Orthorhombic La2YNi2 from first principles

The starting structure is a calculated one from the Alexandria database (agm005949781).

We optimised the atoms and lattice with plane-wave r2SCAN, keeping the symmetry. For comparison we relaxed it with the hybrid HSE06.

Computing times, on virtual CPUs of a shared AMD EPYC server
Method | k-points | One run
r2SCAN | 10×10×10 | 69 s on 1 CPU
r2SCAN+rVV10 | 10×10×10 | 64 s on 1 CPU
HSE06 | 8×8×8 | 47 s on 8 CPUs
PBEsol+DMFT (w2dynamics) | 8×8×8 | not given
One run is the wall time to compute the 5-atom cell from scratch, at fixed geometry with those k-points, plus any analysis of its bands, orbitals and charges, which differs between methods. DMFT's k-points and times are for primitive cells, which can have fewer atoms, and one run covers its bands and all the iterations of its loop.

The properties listed below are for a state with no moment on Ni. The plasma energy is the unscreened one, from the bands' slopes on the Fermi surface, which was sampled on a fine grid of its own, and not on the k-mesh. It is not the plasmon's energy, which is shifted by transitions between bands. Among metals that have been measured, Drude fits to optical data mostly come within 10% of such values for simple and noble metals. They are up to about 40% lower for transition metals and their compounds, and lower still for strongly correlated ones. The mean over directions is a root mean square. The resistivity is only the part that phonons cause in a perfect, ordered crystal, by the Boltzmann equation with harmonic phonons and no thermal expansion. In tests, half of 74 compounds measured 1.1 to 2 times r2SCAN's value, or 1.2 to 2.1 times PBEsol's, in part from their defects. A quarter measured more, carbides often several times as much, and a few about a third less than was computed. The mean over directions is the inverse of the mean conductivity, and is near a polycrystal's value. HSE06 tends to make a metal's bands too wide and its moments too large, so a GGA is often nearer to measurement.

The crystal is orthorhombic (Cmmm). Its primitive cell in extended XYZ format, in Å:
5
Lattice="2.2101 -7.1326 0 2.2101 7.1326 0 0 0 3.964" pbc="T T T"
Ni 2.21 -2.889 1.982
Ni 2.21 2.889 1.982
Y 2.21 0 1.982
La 2.21 -5.009 0
La 2.21 5.009 0

Property | r2SCAN | HSE06
Formation energy (eV/atom) | −0.208 | −0.249
Volume per atom (Å³) | 25.00 | 25.22
Resistivity from phonons at 300 K (mean over directions), in μΩ cm | 58.9 | n/a
Drude plasma energy (mean over directions), in eV | 3.10 | n/a

It has no band gap in r2SCAN. It has none in HSE06 either. Dynamical mean-field theory (PBEsol+DMFT in w2dynamics; U = 8.5 eV and J = 0.93 eV on Ni d; no 4f states) describes the paramagnet at 600 K. Such results depend on U and J. The paramagnet is a Fermi liquid. It has a mass enhancement of 1.1 and no large unscreened d moment.

At 0 K, r2SCAN finds no imaginary vibration in a supercell of 135 atoms.